Relaxed structures: Na2MoO4

In Na2MoO4, a fraction x of the Mo atoms was replaced by W. Every composition used one cell of 14 atoms with 2 of these sites, and the atoms and the lattice relaxed.

Na2WO4 (Fd-3m), relaxed in PBE (ABINIT):
{"group": "Fd-3m", "origin": 2, "cell": {"a": 9.237}, "sites": [["Na", "16d", 0, 0, 0.5], ["O", "32e", 0.0127, 0.0127, 0.2372], ["W", "8a", 0.125, 0.125, 0.125]]}
